Relaxed structures: NiF2

A uniaxial stress strained NiF2 along [110]. Positive strain is tensile. The atoms and the rest of the lattice relaxed, so that the only stress is the imposed one.

NiF2 (P42/mnm), -0.8% uniaxial strain along [110], spin-polarized, relaxed in PBEsol (GPAW):
{"group": "Cmmm", "cell": {"a": 6.505, "b": 6.553, "c": 3.056}, "sites": [["F", "4g", 0.1969, 0.5, 0], ["F", "4j", 0, 0.1971, 0.5], ["Ni", "2a", 0, 0, 0], ["Ni", "2c", 0, 0.5, 0.5]]}

NiF2 (P42/mnm), +0.8% uniaxial strain along [110], spin-polarized, relaxed in PBEsol (GPAW):
{"group": "Cmmm", "cell": {"a": 6.561, "b": 6.61, "c": 3.031}, "sites": [["F", "4h", 0.1975, 0, 0.5], ["F", "4i", 0, 0.3023, 0], ["Ni", "2a", 0, 0, 0], ["Ni", "2c", 0, 0.5, 0.5]]}

NiF2 (P42/mnm), +1.6% uniaxial strain along [110], spin-polarized, relaxed in PBEsol (GPAW):
{"group": "Cmmm", "cell": {"a": 6.565, "b": 6.662, "c": 3.02}, "sites": [["F", "4h", 0.1977, 0, 0.5], ["F", "4i", 0, 0.302, 0], ["Ni", "2a", 0, 0, 0], ["Ni", "2c", 0, 0.5, 0.5]]}

NiF2 (P42/mnm), +1.6% uniaxial strain along [110], other dimensions held, spin-polarized, relaxed in PBEsol (GPAW):
{"group": "Cmmm", "cell": {"a": 6.557, "b": 6.662, "c": 3.043}, "sites": [["F", "4h", 0.1971, 0, 0.5], ["F", "4i", 0, 0.3026, 0], ["Ni", "2a", 0, 0, 0], ["Ni", "2c", 0, 0.5, 0.5]]}
